Relaxed structures: In6P5As

In In6P5As, one P atom in 10 (site 4 of 5) was replaced by Si, S or Se. All runs used one cell of 24 atoms, in which the atoms and the lattice relaxed.

In6P5As (P1), relaxed in PBE (VASP):
24
Lattice="-2.4506 -4.2391 6.9257 2.4501 -4.2384 -6.9255 11.0115 2.12 -0.0054" pbc="T T T"
In 2.459 -4.238 -6.916
P 2.428 -4.239 -4.327
As 6.128 -2.12 -4.332
In 4.843 -4.239 -3.432
In 8.627 -2.119 -3.438
P 1.211 -6.358 -0.881
P 8.576 -6.357 -0.853
P 4.894 -4.238 -0.864
P 1.211 -2.119 -0.881
P 8.577 -2.119 -0.853
P 4.894 0.001 -0.864
In 3.659 -6.357 -0.055
In 3.659 -2.118 -0.055
In 0.009 -4.239 0.01
In 7.342 -4.238 -0.009
In 7.342 0.001 -0.009
P -0.023 -4.239 2.599
P 7.353 -4.238 2.585
As 3.678 -2.12 2.593
P 7.353 0 2.585
In 9.778 -4.238 3.448
In 9.778 0 3.448
In 2.392 -4.239 3.494
In 6.177 -2.119 3.487

Si substituting for P (site 4 of 5) in In6P5As (P1), 1 in 10, relaxed in PBE (VASP):
24
Lattice="-2.4253 -4.2474 6.8888 2.4232 -4.2556 -6.8945 11.0762 2.1286 0.0603" pbc="T T T"
P 2.396 -4.254 -4.322
As 6.148 -2.14 -4.29
In 4.792 -4.257 -3.402
In 8.665 -2.121 -3.372
P 1.194 -6.392 -0.87
P 1.219 -2.111 -0.857
P 8.621 -6.38 -0.801
Si 4.952 -4.249 -0.803
P 8.653 -2.119 -0.786
P 4.921 0.002 -0.823
In 3.654 -6.38 -0.081
In 3.67 -2.121 -0.07
In 0.02 -4.243 0.004
In 7.394 -4.244 0.037
In 7.386 -0.002 0.029
P 0.007 -4.249 2.597
P 7.437 -4.245 2.637
As 3.72 -2.112 2.601
P 7.412 0.002 2.624
In 2.432 -4.249 3.493
In 9.856 -4.241 3.506
In 6.232 -2.127 3.513
In 9.845 -0.001 3.493
In 8.627 -2.128 6.935

S substituting for P (site 4 of 5) in In6P5As (P1), 1 in 10, relaxed in PBE (VASP):
24
Lattice="-2.4675 -4.2807 6.9437 2.4709 -4.2849 -6.9451 11.0434 2.1371 -0.0234" pbc="T T T"
In 2.486 -4.283 -6.942
P 2.424 -4.283 -4.336
As 6.166 -2.12 -4.334
In 4.868 -4.286 -3.539
In 8.689 -2.156 -3.457
P 1.204 -6.418 -0.886
S 4.904 -4.285 -0.874
P 1.198 -2.147 -0.884
P 8.594 -2.132 -0.873
P 4.93 0.001 -0.884
In 3.635 -2.073 -0.052
In 3.636 -6.496 -0.045
In 0.009 -4.285 0.009
In 7.464 -4.285 0.003
In 7.384 -0.006 -0.009
P -0.049 -4.283 2.601
P 7.354 -4.286 2.587
As 3.696 -2.165 2.606
P 7.37 -0.002 2.582
In 9.802 -4.282 3.437
In 9.807 -0.008 3.439
In 2.362 -4.284 3.484
In 6.22 -2.136 3.489
P 6.126 -2.156 6.075

Se substituting for P (site 4 of 5) in In6P5As (P1), 1 in 10, relaxed in PBE (VASP):
24
Lattice="-2.4774 -4.2972 6.9623 2.4772 -4.2967 -6.962 11.0933 2.1487 -0.0194" pbc="T T T"
P 2.417 -4.295 -4.361
As 6.195 -2.121 -4.34
In 4.875 -4.295 -3.611
In 8.732 -2.161 -3.464
P 1.185 -6.449 -0.887
Se 4.942 -4.297 -0.861
P 1.194 -2.145 -0.884
P 8.651 -2.123 -0.871
P 4.949 0 -0.887
In 3.607 -6.566 -0.027
In 0.017 -4.293 0.008
In 7.585 -4.292 0.037
In 3.614 -2.029 -0.028
In 7.412 -0.003 -0.003
P -0.053 -4.299 2.606
P 7.4 -4.297 2.615
As 3.714 -2.176 2.621
P 7.407 0 2.592
In 2.361 -4.299 3.49
In 9.853 -4.292 3.459
In 6.251 -2.136 3.495
In 9.853 -0.005 3.451
P 6.154 -2.172 6.087
In 8.609 -2.153 6.935
